Eu2Hg6Al3 (R-3c)

The starting structure is that of Eu2Au6Al3 (R-3c), with Au replaced by Hg.

Method
VASP relaxed the atoms and the lattice in PBE+U, with PBE PAW potentials (Al, Eu, Hg), a 520 eV cutoff, Gaussian smearing of 0.1 eV, U = 6 eV on Eu f and 4×4×4 k-points along the computed cell's own vectors. The spins are collinear and spin–orbit coupling is left out, so no moment has an orbital part. An atom's moment is the part within a sphere round it, so the atoms' moments needn't add up to the cell's. In a test, a search of spin orders like the one below ended with antiparallel spins for three in four known antiferromagnets, and with parallel ones for seven in eight ferromagnets.

Computing times, on virtual CPUs of a shared Intel Xeon server
Method | k-points | Work | Runs | Total CPU time
PBE+U (VASP) | 4×4×4 | 1 cell of 22 atoms, relaxed | 7 | 26 h
A total includes any relaxation, mostly from another method's geometry, and further runs for band edges, spin states, other properties or references, whose cells and meshes can differ.

The PBE+U formation energy is against the pure elements, each relaxed by the same method, and has no fitted corrections. In a test on known compounds, such values lay typically 0.05 eV per atom from measured enthalpies, and over 0.18 in one case of ten. It doesn't show whether the crystal is stable against other compounds.

Results
Net spin moment of the 22-atom cell: PBE+U gives 0.00 μB
Formation energy: PBE+U gives −0.264 eV/atom
Volume: PBE+U gives 24.07 Å³ per atom

In PBE+U the state given has antiparallel spins that cancel, and no gap or one of under 0.1 eV. Its spins started with sizes of 7 μB on Eu. The crystal was first relaxed from a start with parallel spins, and two other patterns of signs were then tried at that geometry. The lower lay 3 meV per atom of Eu below the first state, so it was relaxed in its turn and is the one given. The first had parallel spins, with a net moment of 28.31 μB for this cell. So small a difference leaves the true order open. The relaxation kept the symmetry of the atoms and their starting spins. Any distortions of under 0.02 Å were then averaged out.

Structure
The crystal is trigonal (R-3c). Its 22-atom cell in POSCAR format:
Eu2Hg6Al3
1.0
4.5001 2.5981 7.5475
-4.5001 2.5981 7.5475
0 -5.1963 7.5475
Al Eu Hg
6 4 12
Direct
0.0743 0.25 0.4257
0.25 0.4257 0.0743
0.4257 0.0743 0.25
0.9257 0.75 0.5743
0.75 0.5743 0.9257
0.5743 0.9257 0.75
0.094 0.094 0.094
0.594 0.594 0.594
0.906 0.906 0.906
0.406 0.406 0.406
0.8018 0.1514 0.5022
0.1514 0.5022 0.8018
0.5022 0.8018 0.1514
0.0022 0.6514 0.3018
0.6514 0.3018 0.0022
0.3018 0.0022 0.6514
0.1982 0.8486 0.4978
0.8486 0.4978 0.1982
0.4978 0.1982 0.8486
0.9978 0.3486 0.6982
0.3486 0.6982 0.9978
0.6982 0.9978 0.3486

Spin moments in μB, in the same order of atoms:
PBE+U: 0.00 0.00 0.00 0.00 0.00 0.00 6.75 −6.75 6.75 −6.75 0.00 0.00 0.00 0.00 0.00 0.00 0.00 0.00 0.00 0.00 0.00 0.00